Relaxed structures: Ga2AlN2P

Biaxial strain was applied to Ga2AlN2P in the (11-20) plane. Positive strain is tensile. Indices refer to the conventional cell of the ordered crystal (P3m1). The atoms and the rest of the lattice relaxed, so that the only stress is the imposed one.

Ga2AlN2P (P3m1), -2% biaxial strain in the (11-20) plane, relaxed in r2SCAN:
{"group": "Cm", "cell": {"a": 5.706, "b": 3.405, "c": 8.287, "beta": 90.0}, "sites": [["Al", "2a", 0.0024, 0, 0.0363], ["Ga", "2a", 0.1668, 0.5, 0.3318], ["Ga", "2a", 0.3356, 0, 0.631], ["N", "2a", 0.1676, 0.5, 0.0962], ["N", "2a", 0.3311, 0, 0.3978], ["P", "2a", 0.4966, 0.5, 0.7569]]}

Ga2AlN2P (P3m1), -2% biaxial strain in the (11-20) plane, relaxed in PBEsol:
{"group": "Cm", "cell": {"a": 5.682, "b": 3.397, "c": 8.32, "beta": 90.0}, "sites": [["Al", "2a", 0.0034, 0, 0.0373], ["Ga", "2a", 0.1669, 0.5, 0.3315], ["Ga", "2a", 0.3353, 0, 0.6293], ["N", "2a", 0.1679, 0.5, 0.0963], ["N", "2a", 0.3308, 0, 0.3974], ["P", "2a", 0.4957, 0.5, 0.7582]]}

Ga2AlN2P (P3m1), -1% biaxial strain in the (11-20) plane, relaxed in r2SCAN:
{"group": "Cm", "cell": {"a": 5.764, "b": 3.383, "c": 8.371, "beta": 90.0}, "sites": [["Al", "2a", 0.001, 0, 0.0359], ["Ga", "2a", 0.1667, 0.5, 0.3315], ["Ga", "2a", 0.3345, 0, 0.6306], ["N", "2a", 0.1671, 0.5, 0.0968], ["N", "2a", 0.3324, 0, 0.3985], ["P", "2a", 0.4983, 0.5, 0.7568]]}

Ga2AlN2P (P3m1), -1% biaxial strain in the (11-20) plane, relaxed in PBEsol:
{"group": "Cm", "cell": {"a": 5.74, "b": 3.371, "c": 8.405, "beta": 90.0}, "sites": [["Al", "2a", 0.0014, 0, 0.037], ["Ga", "2a", 0.1668, 0.5, 0.3311], ["Ga", "2a", 0.3344, 0, 0.6288], ["N", "2a", 0.1672, 0.5, 0.0969], ["N", "2a", 0.3322, 0, 0.3981], ["P", "2a", 0.498, 0.5, 0.7582]]}

Ga2AlN2P (P3m1), +1% biaxial strain in the (11-20) plane, relaxed in r2SCAN:
{"group": "Cm", "cell": {"a": 5.88, "b": 3.341, "c": 8.54, "beta": 90.0}, "sites": [["Al", "2a", 0.0006, 0, 0.9646], ["Ga", "2a", 0.1678, 0.5, 0.3702], ["Ga", "2a", 0.3334, 0, 0.6691], ["N", "2a", 0.1661, 0.5, 0.6003], ["N", "2a", 0.3337, 0, 0.9023], ["P", "2a", 0.4984, 0.5, 0.2436]]}

Ga2AlN2P (P3m1), +1% biaxial strain in the (11-20) plane, relaxed in PBEsol:
{"group": "Cm", "cell": {"a": 5.856, "b": 3.328, "c": 8.575, "beta": 90.0}, "sites": [["Al", "2a", 0.0009, 0, 0.9635], ["Ga", "2a", 0.1676, 0.5, 0.3721], ["Ga", "2a", 0.3335, 0, 0.6695], ["N", "2a", 0.1659, 0.5, 0.6007], ["N", "2a", 0.3337, 0, 0.902], ["P", "2a", 0.4983, 0.5, 0.2422]]}

Ga2AlN2P (P3m1), +2% biaxial strain in the (11-20) plane, relaxed in r2SCAN:
{"group": "Cm", "cell": {"a": 5.939, "b": 3.323, "c": 8.625, "beta": 90.0}, "sites": [["Al", "2a", 0.0007, 0, 0.9647], ["Ga", "2a", 0.1688, 0.5, 0.3705], ["Ga", "2a", 0.3335, 0, 0.6693], ["N", "2a", 0.1658, 0.5, 0.5998], ["N", "2a", 0.3341, 0, 0.9018], ["P", "2a", 0.4971, 0.5, 0.2439]]}

Ga2AlN2P (P3m1), +2% biaxial strain in the (11-20) plane, relaxed in PBEsol:
{"group": "Cm", "cell": {"a": 5.914, "b": 3.306, "c": 8.66, "beta": 90.0}, "sites": [["Al", "2a", 0.0015, 0, 0.9635], ["Ga", "2a", 0.1688, 0.5, 0.3726], ["Ga", "2a", 0.3337, 0, 0.6697], ["N", "2a", 0.1654, 0.5, 0.6002], ["N", "2a", 0.3341, 0, 0.9015], ["P", "2a", 0.4966, 0.5, 0.2425]]}

Ga2AlN2P (P3m1), +2% biaxial strain in the (11-20) plane, other dimensions held, relaxed in r2SCAN:
{"group": "Cm", "cell": {"a": 5.939, "b": 3.361, "c": 8.625, "beta": 90.0}, "sites": [["Al", "2a", 0.0003, 0, 0.9647], ["Ga", "2a", 0.1681, 0.5, 0.3701], ["Ga", "2a", 0.3334, 0, 0.6691], ["N", "2a", 0.1662, 0.5, 0.5998], ["N", "2a", 0.3339, 0, 0.9018], ["P", "2a", 0.4981, 0.5, 0.2445]]}

Ga2AlN2P (P3m1), +2% biaxial strain in the (11-20) plane, other dimensions held, relaxed in PBEsol:
{"group": "Cm", "cell": {"a": 5.914, "b": 3.347, "c": 8.66, "beta": 90.0}, "sites": [["Al", "2a", 0.0008, 0, 0.9636], ["Ga", "2a", 0.1679, 0.5, 0.3719], ["Ga", "2a", 0.3335, 0, 0.6694], ["N", "2a", 0.166, 0.5, 0.6001], ["N", "2a", 0.3338, 0, 0.9016], ["P", "2a", 0.498, 0.5, 0.2433]]}
